Relaxed structures: GaSe

Sheets with different numbers of (0001) layers were taken from layered GaSe, stacked as in the bulk. Each sheet stands free in vacuum, and its atoms and in-plane lattice relaxed.

A sheet of GaSe (P63/mmc), 2 layers, relaxed in PBE+D3(BJ) (GPAW):
8
Lattice="3.7761 0 0 -1.8881 3.2702 0 0 0 25.8033" pbc="T T F"
Se 1.888 1.09 6.483
Ga 0 2.18 7.673
Ga 0 2.18 10.127
Se 1.888 1.09 11.314
Se 0 2.18 14.489
Ga 1.888 1.09 15.677
Ga 1.888 1.09 18.13
Se 0 2.18 19.32

A sheet of GaSe (P63/mmc), 4 layers, relaxed in PBE+D3(BJ) (GPAW):
16
Lattice="3.7769 0 0 -1.8884 3.2709 0 0 0 41.7645" pbc="T T F"
Se 1.888 1.09 6.494
Ga 0 2.181 7.683
Ga 0 2.181 10.136
Se 1.888 1.09 11.323
Se 0 2.181 14.485
Ga 1.888 1.09 15.671
Ga 1.888 1.09 18.121
Se 0 2.181 19.307
Se 1.888 1.09 22.457
Ga 0 2.181 23.643
Ga 0 2.181 26.094
Se 1.888 1.09 27.28
Se 0 2.181 30.441
Ga 1.888 1.09 31.628
Ga 1.888 1.09 34.081
Se 0 2.181 35.271
